Computed properties of BaZrAg2Sb4 (P4mm)

The starting structure is that of LaAgSb2 (P4/nmm), with La replaced by equal parts of Ba and Zr in one ordered arrangement.

Structure relaxed by LDA in the program VASP. Relaxed separately: the machine-learned potential PET-OMAD-S.

Computing times, on virtual CPUs of a shared server
Method | k-points | One run
LDA (VASP) | 10×10×4 | 3.8 min on 1 CPU
r2SCAN (VASP) | 10×10×4 | 5.7 min on 2 CPUs
PET-OMAD-S | n/a | under 1 s on 1 CPU
One run is the wall time to compute the 8-atom cell from scratch, at fixed geometry with those k-points, plus any analysis of its bands, orbitals and charges, which differs between methods.

The density of states is a broadened average over interpolated bands, and can be 20% or more from the value at the Fermi level itself.

The crystal is tetragonal (P4mm). Its primitive cell in extended XYZ format, in Å:
8
Lattice="4.2599 0 0 0 -4.2599 0 0 0 -10.9057" pbc="T T T"
Zr 2.13 -2.13 -2.795
Ag 0 -2.13 -0.23
Ag 2.13 0 -0.23
Sb 0 0 -2.068
Sb 2.13 -2.13 -9.394
Sb 0 -2.13 -5.033
Sb 2.13 0 -5.033
Ba 0 0 -7.932

Property | LDA | PET-OMAD-S
Formation energy (eV/atom) | −0.477 | −0.476
Volume per atom (Å³) | 24.74 | 25.26
Bulk modulus (GPa) | n/a | 59
Density of states at E_F (states/eV per atom) | 0.37 | n/a

It has no band gap in LDA.

At 0 K, PET-OMAD-S finds no imaginary vibration in a supercell of 32 atoms.